Relaxed structures: Mo2ReS3Se3

Sheets with different numbers of layers were taken from layered Mo2ReS3Se3, stacked as in the bulk. Each sheet stands free in vacuum, and its atoms and in-plane lattice relaxed.

A sheet of Mo2ReS3Se3 (Cm), 1 layer, relaxed in PBE+D3(BJ) (GPAW) (doubtful: the cells may differ in a second way, such as a distortion that only some of them made, so their differences needn't come from the stated change):
9
Lattice="8.5565 0.0185 0 -0.604 3.1393 0 0 0 16.4462" pbc="T T F"
Se 1.841 0.354 6.477
S 4.282 2.452 6.637
S 7.324 1.409 6.769
Re 0.093 0.018 8.214
Mo 5.391 1.037 8.218
Mo 2.49 2.107 8.198
S 4.257 2.447 9.781
Se 1.865 0.359 9.929
Se 7.319 1.408 9.878
